Relaxed structures: TiFe2Ga

Biaxial strain was applied to TiFe2Ga in the (001) plane. Positive strain is tensile. The atoms and the rest of the lattice relaxed, so that the only stress is the imposed one.

TiFe2Ga (Fm-3m), -1.5% biaxial strain in the (001) plane, spin-polarized, relaxed in r2SCAN (VASP):
{"group": "I4/mmm", "cell": {"a": 4.031, "c": 5.874}, "sites": [["Fe", "4d", 0, 0.5, 0.25], ["Ga", "2b", 0, 0, 0.5], ["Ti", "2a", 0, 0, 0]]}

TiFe2Ga (Fm-3m), -1.5% biaxial strain in the (001) plane, spin-polarized, relaxed in PBEsol (Quantum ESPRESSO):
{"group": "I4/mmm", "cell": {"a": 4.005, "c": 5.837}, "sites": [["Fe", "4d", 0, 0.5, 0.25], ["Ga", "2b", 0, 0, 0.5], ["Ti", "2a", 0, 0, 0]]}

TiFe2Ga (Fm-3m), -0.75% biaxial strain in the (001) plane, spin-polarized, relaxed in r2SCAN (VASP) (doubtful):
{"group": "I4/mmm", "cell": {"a": 4.061, "c": 6.437}, "sites": [["Fe", "4d", 0, 0.5, 0.25], ["Ga", "2b", 0, 0, 0.5], ["Ti", "2a", 0, 0, 0]]}

TiFe2Ga (Fm-3m), +0.75% biaxial strain in the (001) plane, spin-polarized, relaxed in r2SCAN (VASP) (doubtful):
{"group": "I4/mmm", "cell": {"a": 4.123, "c": 6.273}, "sites": [["Fe", "4d", 0, 0.5, 0.25], ["Ga", "2b", 0, 0, 0.5], ["Ti", "2a", 0, 0, 0]]}

TiFe2Ga (Fm-3m), +0.75% biaxial strain in the (001) plane, spin-polarized, relaxed in PBEsol (Quantum ESPRESSO):
{"group": "I4/mmm", "cell": {"a": 4.096, "c": 5.71}, "sites": [["Fe", "4d", 0, 0.5, 0.25], ["Ga", "2b", 0, 0, 0.5], ["Ti", "2a", 0, 0, 0]]}

TiFe2Ga (Fm-3m), +1.5% biaxial strain in the (001) plane, spin-polarized, relaxed in r2SCAN (VASP) (doubtful):
{"group": "I4/mmm", "cell": {"a": 4.153, "c": 6.196}, "sites": [["Fe", "4d", 0, 0.5, 0.25], ["Ga", "2b", 0, 0, 0.5], ["Ti", "2a", 0, 0, 0]]}

TiFe2Ga (Fm-3m), +1.5% biaxial strain in the (001) plane, spin-polarized, relaxed in PBEsol (Quantum ESPRESSO):
{"group": "I4/mmm", "cell": {"a": 4.127, "c": 5.673}, "sites": [["Fe", "4d", 0, 0.5, 0.25], ["Ga", "2b", 0, 0, 0.5], ["Ti", "2a", 0, 0, 0]]}

TiFe2Ga (Fm-3m), +1.5% biaxial strain in the (001) plane, other dimensions held, spin-polarized, relaxed in r2SCAN (VASP) (doubtful):
{"group": "I4/mmm", "cell": {"a": 4.153, "c": 5.787}, "sites": [["Fe", "4d", 0, 0.5, 0.25], ["Ga", "2b", 0, 0, 0.5], ["Ti", "2a", 0, 0, 0]]}

TiFe2Ga (Fm-3m), +1.5% biaxial strain in the (001) plane, other dimensions held, spin-polarized, relaxed in PBEsol (Quantum ESPRESSO):
{"group": "I4/mmm", "cell": {"a": 4.127, "c": 5.75}, "sites": [["Fe", "4d", 0, 0.5, 0.25], ["Ga", "2b", 0, 0, 0.5], ["Ti", "2a", 0, 0, 0]]}
